Relaxed structures: TaPt2

In TaPt2, every Ta atom was replaced by V, Nb or W. Each began in the structure of TaPt2, and the atoms and the lattice relaxed within its symmetry.

TaPt2 (I4/mmm), relaxed in r2SCAN-L (VASP):
{"group": "I4/mmm", "cell": {"a": 3.408, "c": 8.489}, "sites": [["Pt", "4e", 0, 0, 0.3384], ["Ta", "2a", 0, 0, 0]]}

TaPt2 (I4/mmm), relaxed in HISS+SOC (our DFT code):
{"group": "I4/mmm", "cell": {"a": 3.364, "c": 8.417}, "sites": [["Pt", "4e", 0, 0, 0.3383], ["Ta", "2a", 0, 0, 0]]}

VPt2 (I4/mmm), unstable to distortion according to a learned potential, relaxed in r2SCAN (our DFT code):
{"group": "I4/mmm", "cell": {"a": 3.26, "c": 8.322}, "sites": [["Pt", "4e", 0, 0, 0.3413], ["V", "2a", 0, 0, 0]]}

VPt2 (I4/mmm), unstable to distortion according to a learned potential, relaxed in PBEsol (our DFT code):
{"group": "I4/mmm", "cell": {"a": 3.244, "c": 8.267}, "sites": [["Pt", "4e", 0, 0, 0.3406], ["V", "2a", 0, 0, 0]]}

VPt2 (I4/mmm), unstable to distortion according to a learned potential, relaxed in LDA (VASP):
{"group": "I4/mmm", "cell": {"a": 3.229, "c": 8.227}, "sites": [["Pt", "4e", 0, 0, 0.3405], ["V", "2a", 0, 0, 0]]}

VPt2 (I4/mmm), unstable to distortion according to a learned potential, relaxed in r2SCAN-L (VASP):
{"group": "I4/mmm", "cell": {"a": 3.277, "c": 8.388}, "sites": [["Pt", "4e", 0, 0, 0.3416], ["V", "2a", 0, 0, 0]]}

VPt2 (I4/mmm), unstable to distortion according to a learned potential, relaxed in r2SCAN+SOC (our DFT code):
{"group": "I4/mmm", "cell": {"a": 3.259, "c": 8.309}, "sites": [["Pt", "4e", 0, 0, 0.3409], ["V", "2a", 0, 0, 0]]}

VPt2 (I4/mmm), unstable to distortion according to a learned potential, relaxed in HSE06 (our DFT code):
{"group": "I4/mmm", "cell": {"a": 3.24, "c": 8.322}, "sites": [["Pt", "4e", 0, 0, 0.3418], ["V", "2a", 0, 0, 0]]}

VPt2 (I4/mmm), unstable to distortion according to a learned potential, relaxed in HISS+SOC (our DFT code):
{"group": "I4/mmm", "cell": {"a": 3.211, "c": 8.366}, "sites": [["Pt", "4e", 0, 0, 0.3427], ["V", "2a", 0, 0, 0]]}

NbPt2 (I4/mmm), relaxed in LDA (VASP):
{"group": "I4/mmm", "cell": {"a": 3.372, "c": 8.355}, "sites": [["Nb", "2a", 0, 0, 0], ["Pt", "4e", 0, 0, 0.3366]]}

NbPt2 (I4/mmm), relaxed in r2SCAN-L (VASP):
{"group": "I4/mmm", "cell": {"a": 3.416, "c": 8.481}, "sites": [["Nb", "2a", 0, 0, 0], ["Pt", "4e", 0, 0, 0.3378]]}

NbPt2 (I4/mmm), relaxed in r2SCAN+SOC (our DFT code):
{"group": "I4/mmm", "cell": {"a": 3.399, "c": 8.416}, "sites": [["Nb", "2a", 0, 0, 0], ["Pt", "4e", 0, 0, 0.3371]]}

NbPt2 (I4/mmm), relaxed in HISS+SOC (our DFT code):
{"group": "I4/mmm", "cell": {"a": 3.372, "c": 8.389}, "sites": [["Nb", "2a", 0, 0, 0], ["Pt", "4e", 0, 0, 0.3375]]}

WPt2 (I4/mmm), unstable to distortion according to a learned potential, relaxed in r2SCAN-L (VASP):
{"group": "I4/mmm", "cell": {"a": 3.375, "c": 8.317}, "sites": [["Pt", "4e", 0, 0, 0.3346], ["W", "2a", 0, 0, 0]]}

WPt2 (I4/mmm), unstable to distortion according to a learned potential, relaxed in r2SCAN+SOC (our DFT code):
{"group": "I4/mmm", "cell": {"a": 3.357, "c": 8.239}, "sites": [["Pt", "4e", 0, 0, 0.3341], ["W", "2a", 0, 0, 0]]}

WPt2 (I4/mmm), unstable to distortion according to a learned potential, relaxed in HISS+SOC (our DFT code):
{"group": "I4/mmm", "cell": {"a": 3.338, "c": 8.174}, "sites": [["Pt", "4e", 0, 0, 0.334], ["W", "2a", 0, 0, 0]]}

WPt2 (I4/mmm), held on the lattice of TaPt2, relaxed in r2SCAN (our DFT code):
{"group": "I4/mmm", "cell": {"a": 3.39, "c": 8.435}, "sites": [["Pt", "4e", 0, 0, 0.3354], ["W", "2a", 0, 0, 0]]}

WPt2 (I4/mmm), held on the lattice of TaPt2, relaxed in PBEsol (our DFT code):
{"group": "I4/mmm", "cell": {"a": 3.374, "c": 8.391}, "sites": [["Pt", "4e", 0, 0, 0.3346], ["W", "2a", 0, 0, 0]]}

WPt2 (I4/mmm), held on the lattice of TaPt2, relaxed in LDA (VASP):
{"group": "I4/mmm", "cell": {"a": 3.362, "c": 8.349}, "sites": [["Pt", "4e", 0, 0, 0.3346], ["W", "2a", 0, 0, 0]]}

WPt2 (I4/mmm), held on the lattice of TaPt2, relaxed in r2SCAN-L (VASP):
{"group": "I4/mmm", "cell": {"a": 3.408, "c": 8.489}, "sites": [["Pt", "4e", 0, 0, 0.3356], ["W", "2a", 0, 0, 0]]}

WPt2 (I4/mmm), held on the lattice of TaPt2, relaxed in r2SCAN+SOC (our DFT code):
{"group": "I4/mmm", "cell": {"a": 3.386, "c": 8.433}, "sites": [["Pt", "4e", 0, 0, 0.3353], ["W", "2a", 0, 0, 0]]}

WPt2 (I4/mmm), held on the lattice of TaPt2, relaxed in HSE06 (our DFT code):
{"group": "I4/mmm", "cell": {"a": 3.377, "c": 8.445}, "sites": [["Pt", "4e", 0, 0, 0.3354], ["W", "2a", 0, 0, 0]]}

WPt2 (I4/mmm), held on the lattice of TaPt2, relaxed in HISS+SOC (our DFT code):
{"group": "I4/mmm", "cell": {"a": 3.364, "c": 8.416}, "sites": [["Pt", "4e", 0, 0, 0.3357], ["W", "2a", 0, 0, 0]]}
